Relaxed structures: TiCl4

In TiCl4, a fraction x of the Cl atoms was replaced by Br. Every composition used one cell of 10 atoms with 8 of these sites, and the atoms and the lattice relaxed.

Ti2Br3Cl5 (P1), relaxed in vdW-DF-cx (SIESTA):
10
Lattice="1.9097 -5.9586 -0.037 0.0237 0.0538 7.4231 -5.9843 -0.04 -0.0197" pbc="T T T"
Cl -1.53 -4.697 0.706
Cl -5.536 -1.344 0.793
Ti -1.49 -0.001 1.183
Br 1.33 -4.372 2.61
Cl -2.344 -1.409 2.634
Br -1.661 -4.447 4.682
Cl -5.392 -1.434 4.82
Ti -4.511 -0.008 6.235
Cl 1.466 -4.601 6.606
Br -2.496 -1.453 6.599

TiBr2Cl2 (P2), relaxed in PBE+D3(BJ) (VASP):
{"group": "P2", "cell": {"a": 6.075, "b": 7.445, "c": 6.238, "beta": 105.26}, "sites": [["Br", "2e", 0.2627, 0.8868, 0.7556], ["Br", "2e", 0.2853, 0.3628, 0.7385], ["Cl", "2e", 0.2127, 0.6483, 0.2351], ["Cl", "2e", 0.2339, 0.1027, 0.2089], ["Ti", "1a", 0, 0.8382, 0], ["Ti", "1c", 0.5, 0.1607, 0]]}

TiBr2Cl2 (P2), relaxed in vdW-DF-cx (SIESTA):
{"group": "P2", "cell": {"a": 6.043, "b": 7.443, "c": 6.23, "beta": 105.13}, "sites": [["Br", "2e", 0.2639, 0.8861, 0.7543], ["Br", "2e", 0.2819, 0.3627, 0.7407], ["Cl", "2e", 0.2149, 0.6485, 0.234], ["Cl", "2e", 0.2329, 0.1032, 0.2105], ["Ti", "1a", 0, 0.8384, 0], ["Ti", "1c", 0.5, 0.1605, 0]]}

TiBr3Cl (P2), relaxed in PBE+D3(BJ) (VASP):
{"group": "P2", "cell": {"a": 6.097, "b": 7.635, "c": 6.306, "beta": 105.26}, "sites": [["Br", "2e", 0.2168, 0.643, 0.2563], ["Br", "2e", 0.2378, 0.1064, 0.2416], ["Br", "2e", 0.2767, 0.3552, 0.7519], ["Cl", "2e", 0.2647, 0.8973, 0.7921], ["Ti", "1a", 0, 0.8415, 0], ["Ti", "1c", 0.5, 0.1546, 0]]}

TiBr3Cl (P2), relaxed in vdW-DF-cx (SIESTA):
{"group": "P2", "cell": {"a": 6.065, "b": 7.627, "c": 6.291, "beta": 104.99}, "sites": [["Br", "2e", 0.2194, 0.6428, 0.2544], ["Br", "2e", 0.2363, 0.107, 0.2432], ["Br", "2e", 0.2746, 0.3555, 0.7536], ["Cl", "2e", 0.2661, 0.8967, 0.7906], ["Ti", "1a", 0, 0.8415, 0], ["Ti", "1c", 0.5, 0.1545, 0]]}

TiBr4 (P2/c), relaxed in PBE+D3(BJ) (VASP):
{"group": "P2/c", "cell": {"a": 6.468, "b": 7.595, "c": 6.27, "beta": 107.95}, "sites": [["Br", "4g", 0.2295, 0.1097, 0.996], ["Br", "4g", 0.2511, 0.361, 0.4772], ["Ti", "2e", 0, 0.1615, 0.25]]}

TiBr4 (P2/c), relaxed in vdW-DF-cx (SIESTA):
{"group": "P2/c", "cell": {"a": 6.442, "b": 7.578, "c": 6.239, "beta": 107.61}, "sites": [["Br", "4g", 0.2316, 0.1107, 0.9942], ["Br", "4g", 0.2495, 0.3614, 0.4792], ["Ti", "2e", 0, 0.1615, 0.25]]}
